FeCo3Ni8 (P-31m)

The starting structure is a calculated one from the Alexandria database (agm006016020).

Our DFT code relaxed the cell in PBEsol, with our DFT code's soft PAW datasets, plane waves to 420 eV, Gaussian smearing of 0.1 eV. That geometry also served for the hybrid HSE06 (our DFT code) and r2SCAN (VASP). A copy was also relaxed with the machine-learned potential PET-OMat-S.

Computing times, on virtual CPUs of a shared AMD EPYC server
Method | k-points | One run
PBEsol (our DFT code) | 9×9×4 | 92 s on 1 CPU
r2SCAN (VASP) | 9×9×4 | not given
HSE06 (our DFT code) | 9×9×4 | 96 s on 16 CPUs
HSEsol (our DFT code) | 9×9×4 | 92 s on 16 CPUs
PET-OMat-S | n/a | under 1 s on 1 CPU
PBEsol+DMFT (w2dynamics) | 10×10×4 | not given
One run is the wall time to compute the 12-atom cell from scratch, at fixed geometry with those k-points, plus any analysis of its bands, orbitals and charges, which differs between methods. DMFT's k-points and times are for primitive cells, which can have fewer atoms, and one run covers its bands and all the iterations of its loop.

HSE06 tends to make a metal's bands too wide and its moments too large, so a GGA is often nearer to measurement. The density of states is a broadened average over interpolated bands, and can be 20% or more from the value at the Fermi level itself. The spins were started parallel, and another order may lie lower.

{"space_group": "P-31m (No. 162)", "abc_angstrom": [4.25, 4.25, 8.021], "angles": [90, 90, 120], "sites": [["Fe", "1a", 0, 0, 0], ["Co", "1b", 0, 0, 0.5], ["Co", "2d", 0.3333, 0.6667, 0.5], ["Ni", "2c", 0.3333, 0.6667, 0], ["Ni", "6k", 0, 0.3355, 0.251]]}

At 0 K, PBEsol finds no imaginary vibration at the zone centre.

Property | Method and value
Formation energy (eV/atom) | PBEsol gives −0.018, PET-OMat-S gives −0.021
Spin moment per atom (μB) | PBEsol gives 1.05, HSE06 gives 1.25, r2SCAN gives 1.15
Volume per atom (Å³) | PBEsol gives 10.45, PET-OMat-S gives 10.85
Bulk modulus (GPa) | PBEsol gives 232, PET-OMat-S gives 183
Density of states within 0.4 eV of E_F (states/eV per atom) | PBEsol gives 1.13, HSE06 gives 0.37, r2SCAN gives 0.93
Shear modulus (GPa) | PBEsol gives 109, PET-OMat-S gives 93
Debye temperature from elasticity (K) | PBEsol gives 520, PET-OMat-S gives 484

It has no band gap in PBEsol, and the states at the Fermi level are mainly Ni d and Co d. It has none in HSE06 or HSEsol either. Dynamical mean-field theory (PBEsol+DMFT in w2dynamics; U = 7.3 eV and J = 0.88 eV on Co d; U = 6.6 eV and J = 0.82 eV on Fe d; U = 8.5 eV and J = 0.93 eV on Ni d) describes the paramagnet at 600 K. Such results depend on U and J. The paramagnet is a metal whose carriers scatter off the localised d electrons of Fe, so no mass enhancement is given. It has unscreened d moments of up to 2.5 μB.